Magnetic moments of Y2CoTiO6 (P21/c)

The starting structure is that of Y2CrMnO6 (P21/c), with Cr replaced by Co, and Mn replaced by Ti.

VASP relaxed the atoms and the lattice in PBE+U, with PBE PAW potentials (O, Ti_pv, Co, Y_sv), a 520 eV cutoff, Gaussian smearing of 0.05 eV, U = 3.32 eV on Co d and 3×4×4 k-points along the computed cell's own vectors. r2SCAN was run once at that geometry, with no U, from the same starting spins. The spins are collinear and spin–orbit coupling is left out, so no moment has an orbital part. An atom's moment is the part within a sphere round it, so the atoms' moments needn't add up to the cell's. In a test, such moments on V to Ni lay typically 0.2 to 0.4 μB from measured ordered moments. In a test, a search of spin orders like the one below ended with antiparallel spins for three in four known antiferromagnets, and with parallel ones for seven in eight ferromagnets.

Computing times, on virtual CPUs of a shared Intel Xeon server
Method | k-points | Work | Runs | Total CPU time
PBE+U (VASP) | 3×4×4 | 1 cell of 20 atoms, relaxed | 5 | 5.5 h
r2SCAN (VASP) | 3×4×4 | 1 cell of 20 atoms, fixed geometry | 1 | 2 h
A total includes any relaxation, mostly from another method's geometry, and further runs for band edges, spin states, other properties or references, whose cells and meshes can differ.

The PBE+U formation energy is against the pure elements, each relaxed by the same method but with no U on Co. It includes the fitted corrections of Wang et al. (2021) that the Materials Project uses: −0.687 eV for each O and −1.638 eV for each Co. In a test on known compounds, such values lay typically 0.05 eV per atom from measured enthalpies, and over 0.18 in one case of ten. It doesn't show whether the crystal is stable against other compounds.

The crystal is monoclinic (P21/c). Its 20-atom cell in POSCAR format:
Y2CoTiO6
1.0
7.7784 0 0.0814
0 5.2927 0
0.0165 0 5.6325
O Ti Co Y
12 2 2 4
Direct
0.9502 0.8161 0.6913
0.0498 0.1839 0.3087
0.0498 0.3161 0.8087
0.9502 0.6839 0.1913
0.4287 0.2044 0.2946
0.5713 0.7956 0.7054
0.5713 0.7044 0.2054
0.4287 0.2956 0.7946
0.7308 0.3779 0.5392
0.2692 0.6221 0.4608
0.2692 0.8779 0.9608
0.7308 0.1221 0.0392
0.5 0.5 0.5
0.5 0 0
0 0 0
0 0.5 0.5
0.7749 0.5241 0.9239
0.2251 0.4759 0.0761
0.2251 0.0241 0.5761
0.7749 0.9759 0.4239

Spin moments in μB, in the same order of atoms:
PBE+U: 0.00 0.00 0.00 0.00 0.00 0.00 0.00 0.00 −0.03 −0.03 0.03 0.03 −0.02 0.02 2.63 −2.63 0.00 0.00 0.00 0.00
r2SCAN: 0.00 0.00 0.00 0.00 0.00 0.00 0.00 0.00 −0.03 −0.03 0.03 0.03 −0.02 0.02 2.56 −2.56 0.00 0.00 0.00 0.00

Net spin moment of the 20-atom cell: PBE+U gives 0.00 μB, r2SCAN gives 0.00 μB
Formation energy: PBE+U gives −3.328 eV/atom
Volume: PBE+U gives 11.59 Å³ per atom

In PBE+U the state given has antiparallel spins that cancel, and a gap at the computed k-points. Its spins started with sizes of 4 μB on Co. The crystal was first relaxed from a start with parallel spins, and one other pattern of signs was then tried at that geometry. That lay 78 meV per atom of Co below the first state, so it was relaxed in its turn and is the one given. The first had parallel spins, with a net moment of 6.00 μB for this cell. An order that wasn't tried may lie lower. The relaxation kept the symmetry of the atoms and their starting spins. Any distortions of under 0.02 Å were then averaged out.